Relaxed structures: Hf4N3

The amount of P in Hf4N3 was varied, by putting it in place of one N atom (site 1 of 2) in cells of 35 and 14 atoms. In each cell the atoms and the lattice relaxed.

P substituting for N (site 1 of 2) in Hf4N3 (I4/mmm), 6.67% P, relaxed in PBEsol (VASP):
{"group": "I-4", "cell": {"a": 10.119, "c": 9.117}, "sites": [["Hf", "4e", 0, 0, 0.2376], ["Hf", "4f", 0, 0.5, 0.0135], ["Hf", "8g", 0.0974, 0.2007, 0.0001], ["Hf", "8g", 0.098, 0.2013, 0.5016], ["Hf", "8g", 0.101, 0.7012, 0.2616], ["Hf", "8g", 0.1062, 0.7136, 0.7343], ["N", "2a", 0, 0, 0], ["N", "2c", 0, 0.5, 0.25], ["N", "8g", 0.0944, 0.2018, 0.2506], ["N", "8g", 0.1008, 0.1989, 0.7504], ["N", "8g", 0.102, 0.7014, 0.4973], ["P", "2d", 0, 0.5, 0.75]]}

P substituting for N (site 1 of 2) in Hf4N3 (I4/mmm), 16.7% P, relaxed in PBEsol (VASP):
14
Lattice="-4.6136 0 3.2448 -4.6136 0 -3.2448 0 -6.5274 0" pbc="T T T"
Hf -4.741 -4.896 -1.622
P -2.307 -4.896 -1.622
Hf -4.592 -1.632 -1.622
N -2.307 -1.632 -1.622
Hf -7.074 -3.159 -0.079
Hf -6.766 -0.105 -0.079
N 0 -3.244 0
N -4.614 -0.02 0
Hf -2.153 -3.159 0.079
Hf -2.461 -0.105 0.079
Hf -4.487 -4.896 1.622
N -2.307 -4.896 1.622
Hf -4.636 -1.632 1.622
N -2.307 -1.632 1.622
